Relaxed structures: SiGe3S8

One point defect at a time was put into SiGe3S8: S vacancy (site 1 of 4); S vacancy (site 2 of 4); S vacancy (site 3 of 4). The perfect cell has 24 atoms. Its lattice was held, and the atoms relaxed.

A neutral S vacancy (site 1 of 4) in SiGe3S8 (C2), 24-atom cell, relaxed in PBE (GPAW):
23
Lattice="0 0 8.3789 0.0146 -8.4599 0 8.3133 4.2294 -4.1895" pbc="T T T"
S 6.414 -4.052 -2.665
S 6.155 -0.178 -1.762
Si 8.266 -4.242 -1.568
S 8.254 2.415 -0.336
S 0.179 -5.816 -0.068
S 8.287 -2.59 -0.143
Ge 2.15 -6.941 0.048
Ge 6.308 -1.569 0.048
S 4.212 -6.095 0.222
S 4.415 -2.649 0.425
S 1.872 0.011 1.742
S 6.473 -0.021 1.731
Ge 4.442 -4.473 1.883
S 2.238 -4.234 2.423
S 8.063 1.942 3.881
Ge 6.022 2.9 3.995
Ge 1.984 -2.76 4.116
S 3.975 -1.734 4.129
S 4.1 1.824 4.398
Ge 4.144 -0.061 5.665
S 1.936 -4.037 6.01
S 2.185 -0.014 6.723
Si 0.022 -4.142 6.927

A neutral S vacancy (site 2 of 4) in SiGe3S8 (C2), 24-atom cell, relaxed in PBE (GPAW):
23
Lattice="0 0 8.3789 0.0146 -8.4599 0 8.3133 4.2294 -4.1895" pbc="T T T"
S 6.486 -4.173 -2.52
S 6.226 -0.26 -1.839
Si 8.326 -4.193 -1.441
S 8.21 2.426 -0.331
Ge 2.109 -6.86 -0.04
S 8.195 -2.573 0.021
S 4.071 -5.835 0.067
Ge 6.229 -1.492 0.061
S 4.144 -2.302 0.337
Ge 4.068 -4.179 1.654
S 6.484 0.093 1.695
S 1.896 0.2 1.783
S 6.154 -4.268 2.449
S 2.162 -4.478 2.822
S 4.42 1.612 4.179
Ge 6.372 2.736 4.168
S 3.804 -2.055 4.482
Ge 1.724 -2.97 4.562
Ge 4.195 -0.131 5.639
Si 0.192 -3.962 6.583
S 2.241 0.041 6.683
S 0.207 -5.796 7.779
S 0.137 -2.371 8.084

A neutral S vacancy (site 3 of 4) in SiGe3S8 (C2), 24-atom cell, relaxed in PBE (GPAW):
23
Lattice="0 0 8.3789 0.0146 -8.4599 0 8.3133 4.2294 -4.1895" pbc="T T T"
S 6.333 -4.302 -2.443
S 6.3 -0.236 -1.813
Si 8.123 -4.131 -1.345
Ge 6.582 -1.968 -0.23
S 4.34 -2.407 0.044
Ge 2.076 -6.977 0.067
S 4.095 -6.066 0.212
Ge 4.074 -4.145 1.431
S 6.602 -0.309 1.502
S 1.756 0.368 2.085
S 2.014 -4.007 2.361
S 6.04 -4.153 2.51
S 8.225 1.73 3.911
Ge 6.23 2.714 4.123
Ge 1.983 -2.646 4.192
S 4.021 -1.757 4.212
S 0.03 -1.44 4.343
S 4.239 1.743 4.302
Ge 4.257 -0.063 5.71
S 1.959 -4.146 5.925
Si 0.033 -4.289 6.832
S 2.265 -0.054 6.788
S 0.11 -5.952 8.236
